Crystal record: AuSn4Sb5 (I4/mmm)

The starting structure is a calculated one from the Alexandria database (agm006089915).

Method
We optimised the atoms and lattice with plane-wave r2SCAN in our DFT code, keeping the symmetry. For comparison we relaxed it with PBEsol (our DFT code) and the machine-learned potential MACE-MPA-0.

Computing times, on virtual CPUs of a shared AMD EPYC server
Method | k-points | One run
r2SCAN (our DFT code) | 8×8×8 | 2.4 min on 1 CPU
r2SCAN (VASP) | 8×8×8 | not given
PBEsol (our DFT code) | 8×8×8 | 90 s on 1 CPU
MS1 (VASP) | 8×8×8 | not given
HSE06 (our DFT code) | 8×8×8 | 73 s on 16 CPUs
HSE12s (our DFT code) | 8×8×8 | 78 s on 16 CPUs
MACE-MPA-0 | n/a | under 1 s on 1 CPU
One run is the wall time to compute the 10-atom cell from scratch, at fixed geometry with those k-points, plus any analysis of its bands, orbitals and charges, which differs between methods.

A machine-learned potential finds that this structure, once disturbed, distorts and gains at least 7 meV per atom. The density of states is a broadened average over interpolated bands, and can be 20% or more from the value at the Fermi level itself.

Structure
The crystal is tetragonal (I4/mmm). Its primitive cell in POSCAR format:
AuSn4Sb5
1.0
0 -4.2971 0
-4.2971 0 0
2.1485 -2.1485 -14.9884
Sn Sb Au
4 5 1
Direct
0.1972 0.8028 0.6056
0.8028 0.1972 0.3944
0.4001 0.5999 0.1998
0.5999 0.4001 0.8002
0.5 0.5 0
0.0925 0.9075 0.815
0.9075 0.0925 0.185
0.3001 0.6999 0.3999
0.6999 0.3001 0.6001
0 0 0

Stability
At 0 K, PBEsol finds no imaginary vibration at the zone centre, though MACE-MPA-0 finds it unstable, with imaginary vibration in a supercell of 40 atoms (down to 46i cm⁻¹). In r2SCAN it is unstable against its elements.

Properties
Property | r2SCAN | PBEsol | MACE-MPA-0
Formation energy (eV/atom) | 0.044 | −0.013 | −0.002
Volume per atom (Å³) | 27.68 | 26.99 | 28.20
Bulk modulus (GPa) | n/a | n/a | 50
Density of states at E_F (states/eV per atom) | 0.51 | 0.55 | n/a
Highest phonon at Γ (cm⁻¹) | n/a | 145 | 139

It has no band gap in r2SCAN, and the states at the Fermi level are mainly Sb p and Sn p. It has none in HSE06 or HSE12s either.